Relaxed structures: ZnAl2Se4

In ZnAl2Se4, one Al atom in 10 (site 1 of 2) was replaced by Ge or Cd. All runs used one cell of 35 atoms, in which the atoms and the lattice relaxed.

Ge substituting for Al (site 1 of 2) in ZnAl2Se4 (I-4), 1 in 10, spin-polarized, relaxed in PBE (VASP):
{"group": "I-4", "cell": {"a": 12.586, "c": 11.081}, "sites": [["Al", "2a", 0, 0, 0], ["Al", "8g", 0.0996, 0.7024, 0.496], ["Al", "8g", 0.101, 0.1984, 0.2493], ["Ge", "2d", 0, 0.5, 0.75], ["Se", "8g", 0.0444, 0.8508, 0.8704], ["Se", "8g", 0.0512, 0.3362, 0.6242], ["Se", "8g", 0.053, 0.3548, 0.1332], ["Se", "8g", 0.0556, 0.8507, 0.3648], ["Se", "8g", 0.2434, 0.2548, 0.8672], ["Zn", "2b", 0, 0, 0.5], ["Zn", "8g", 0.1008, 0.7009, 0.0045]]}

Cd substituting for Al (site 1 of 2) in ZnAl2Se4 (I-4), 1 in 10, relaxed in PBE (VASP):
{"group": "I-4", "cell": {"a": 12.546, "c": 11.155}, "sites": [["Al", "2a", 0, 0, 0], ["Al", "8g", 0.0979, 0.7028, 0.4947], ["Al", "8g", 0.102, 0.1969, 0.2491], ["Cd", "2d", 0, 0.5, 0.75], ["Se", "8g", 0.0438, 0.8494, 0.8724], ["Se", "8g", 0.0534, 0.354, 0.1345], ["Se", "8g", 0.0535, 0.3328, 0.6184], ["Se", "8g", 0.0563, 0.8525, 0.363], ["Se", "8g", 0.2412, 0.2571, 0.8659], ["Zn", "2b", 0, 0, 0.5], ["Zn", "8g", 0.1026, 0.7001, 0.0077]]}
